Relaxed structures: Sb2S3

The amount of Cd in a sheet of Sb2S3 was varied, by putting it in place of one Sb atom (5-fold site) in cells of 30, 20 and 10 atoms. In each cell the atoms and the in-plane lattice relaxed.

Cd substituting for Sb (5-fold site) in a sheet of Sb2S3, 8.33% Cd, relaxed in PBE (VASP):
30
Lattice="11.5057 0 0 0 10.8158 0 0 0 17.7193" pbc="T T F"
S 2.874 7.338 6.299
S 10.549 7.338 6.299
S 6.712 7.444 6.279
S 4.769 10.349 7.15
S 8.655 10.349 7.15
S 0.959 10.366 7.111
Sb 4.759 5.842 7.168
Sb 8.664 5.842 7.168
Cd 0.959 5.944 7.458
Sb 2.871 9.087 8.231
Sb 10.552 9.087 8.231
S 6.712 3.844 8.349
S 2.823 4.071 8.327
S 10.601 4.071 8.327
Sb 6.712 9.077 8.264
Sb 0.959 1.744 9.38
Sb 4.785 1.712 9.365
Sb 8.639 1.712 9.365
S 4.818 6.925 9.373
S 8.605 6.925 9.373
S 0.959 6.926 9.919
S 6.712 0.373 10.4
S 2.848 0.431 10.461
S 10.575 0.431 10.461
Sb 2.825 5.154 10.545
Sb 10.598 5.154 10.545
Sb 6.712 4.771 10.607
S 4.824 3.24 11.408
S 8.599 3.24 11.408
S 0.959 3.453 11.368

Cd substituting for Sb (5-fold site) in a sheet of Sb2S3, 12.5% Cd, spin-polarized, relaxed in PBE (VASP):
20
Lattice="3.8654 10.3102 0 -7.7308 0 0 0 0 17.7193" pbc="T T F"
S -4.832 6.985 6.227
S -0.966 6.985 6.227
Sb -2.899 5.505 6.993
S 0.966 9.902 7.147
S -2.899 9.954 7.207
Cd 0.966 5.606 7.416
Sb -0.944 8.611 8.26
Sb 2.877 8.611 8.26
S -4.939 3.748 8.365
S -0.859 3.748 8.365
S -2.899 6.563 9.242
Sb -6.764 1.621 9.404
Sb -2.899 1.599 9.382
S 0.966 6.881 9.717
S -4.791 0.293 10.478
S -1.007 0.293 10.478
Sb -4.875 4.853 10.563
Sb -0.923 4.853 10.563
S -2.899 3.251 11.404
S 0.966 3.239 11.493

Cd substituting for Sb (5-fold site) in a sheet of Sb2S3, 25% Cd, relaxed in PBE (VASP):
10
Lattice="3.7745 0 0 0 10.4756 0 0 0 17.7193" pbc="T T F"
S 2.831 7.048 6.258
S 0.944 10.137 7.18
Cd 0.944 5.666 7.411
Sb 2.831 8.569 8.221
S 2.831 3.935 8.301
Sb 0.944 1.424 9.154
S 0.944 7.305 9.623
S 2.831 0.208 10.359
Sb 2.831 4.792 10.619
S 0.944 3.294 11.471
